La2CoAg (R-3m)

La2CoAg was built from La2CoAg (P21/m) by relaxing it anew from a structure of space group R-3m.

Method
r2SCAN: meta-GGA DFT (VASP), gave the structure
PBEsol: plane-wave DFT (VASP), relaxed for itself
PET-OMat-S: machine-learned potential, relaxed for itself

Computing times, on virtual CPUs of a shared Intel Xeon server
Method | k-points | One run
r2SCAN (VASP) | 10×10×10 | 3.3 min on 4 CPUs
PBEsol (VASP) | 10×10×10 | 2.6 min on 1 CPU
MVS (VASP) | 10×10×10 | 6 min on 2 CPUs
PET-OMat-S | n/a | under 1 s on 1 CPU
One run is the wall time to compute the 4-atom cell from scratch, at fixed geometry with those k-points, plus any analysis of its bands, orbitals and charges, which differs between methods.

A machine-learned potential finds that this structure, once disturbed, distorts and gains at least 74 meV per atom. The properties listed below are for a state with no moment on Co. The Fermi velocity is from interpolated bands, which at times puts it 10 to 20% too low. The density of states is a broadened average over interpolated bands, and can be 20% or more from the value at the Fermi level itself.

Structure
The crystal is trigonal (R-3m). Its primitive cell in POSCAR format:
La2CoAg
1.0
4.0542 0 0
-2.0271 -3.511 0
0 2.3407 -7.5868
Co Ag La
1 1 2
Direct
0 0 0
0.5 0 0.5
0.7334 0.4668 0.2003
0.2666 0.5332 0.7997

Properties
Property | Method and value
Formation energy (eV/atom) | r2SCAN gives −0.029, PBEsol gives −0.063, PET-OMat-S gives −0.120
Volume per atom (Å³) | r2SCAN gives 27.00, PBEsol gives 25.59, PET-OMat-S gives 27.45
Bulk modulus (GPa) | PET-OMat-S gives 41
Density of states at E_F (states/eV per atom) | r2SCAN gives 0.47, PBEsol gives 0.50
Mean Fermi velocity (10⁵ m/s) | r2SCAN gives 3.7, PBEsol gives 3.8

It has no band gap in r2SCAN. With 13×13×13 k-points in place of 10×10×10, r2SCAN gives a mean Fermi velocity of 4.0 × 10⁵ m/s. The hybrid HSE06 in the program VASP has no result, as it failed a test of convergence.

Stability
At 0 K, PET-OMat-S finds a vibration that is very soft or unstable. In r2SCAN another structure, of space group P21/m, lies 92 meV/atom lower.